Relaxed structures: Zn2CdO3

Films of Zn2CdO3 with (100) faces were cut to different thicknesses. Each has the bulk's composition, and bare surfaces. Indices refer to the conventional cell of the ordered crystal (Cmc21). The in-plane lattice was held at the bulk's, and all atoms relaxed.

The (100) surface of Zn2CdO3 (Cmc21), 5.1 Å film, relaxed in PBE:
12
Lattice="5.902 0 0 0 5.4249 0 0 0 16.7086" pbc="T T F"
O 1.94 1.935 6.531
O 3.963 4.647 6.531
Zn 2.342 0.135 6.819
Zn 3.56 2.847 6.819
O 4.639 2.132 8.354
Cd 0.873 2.632 8.354
O 1.263 4.844 8.354
Cd 5.029 5.344 8.354
Zn 2.342 0.135 9.889
Zn 3.56 2.847 9.889
O 1.94 1.935 10.178
O 3.963 4.647 10.178

The (100) surface of Zn2CdO3 (Cmc21), 10.2 Å film, relaxed in PBE:
24
Lattice="5.902 0 0 0 5.4249 0 0 0 21.8258" pbc="T T F"
O 1.986 1.956 6.52
O 3.916 4.669 6.52
Zn 2.29 0.138 6.853
Zn 3.612 2.85 6.853
Cd 0.958 2.662 8.32
Cd 4.944 5.375 8.32
O 4.709 2.181 8.358
O 1.193 4.894 8.358
Zn 3.882 2.693 10.126
Zn 2.02 5.405 10.126
O 2.018 1.983 10.193
O 3.884 4.696 10.193
O 4.969 1.983 11.633
O 0.933 4.696 11.633
Zn 0.931 2.693 11.7
Zn 4.971 5.405 11.7
O 1.758 2.181 13.468
Cd 3.909 2.662 13.506
O 4.144 4.894 13.468
Cd 1.993 5.375 13.506
Zn 5.241 0.138 14.972
Zn 0.661 2.85 14.972
O 4.937 1.956 15.305
O 0.965 4.669 15.305

The (100) surface of Zn2CdO3 (Cmc21), 15.4 Å film, relaxed in PBE:
36
Lattice="5.902 0 0 0 5.4249 0 0 0 26.943" pbc="T T F"
O 1.987 1.964 6.521
O 3.915 4.676 6.521
Zn 2.288 0.144 6.851
Zn 3.614 2.857 6.851
Cd 0.962 2.668 8.324
Cd 4.94 5.38 8.324
O 4.713 2.188 8.354
O 1.189 4.9 8.354
Zn 3.888 2.7 10.12
Zn 2.014 5.412 10.12
O 2.027 1.989 10.195
O 3.875 4.702 10.195
O 4.994 1.987 11.617
O 0.908 4.7 11.617
Zn 0.957 2.696 11.72
Zn 4.945 5.409 11.72
O 1.801 2.211 13.472
Cd 3.983 2.672 13.472
O 4.101 4.924 13.472
Cd 1.919 5.385 13.472
Zn 0.957 2.696 15.223
Zn 4.945 5.409 15.223
O 4.994 1.987 15.326
O 0.908 4.7 15.326
O 2.027 1.989 16.748
O 3.875 4.702 16.748
Zn 3.888 2.7 16.823
Zn 2.014 5.412 16.823
O 4.713 2.188 18.589
Cd 0.962 2.668 18.619
O 1.189 4.9 18.589
Cd 4.94 5.38 18.619
Zn 2.288 0.144 20.092
Zn 3.614 2.857 20.092
O 1.987 1.964 20.422
O 3.915 4.676 20.422
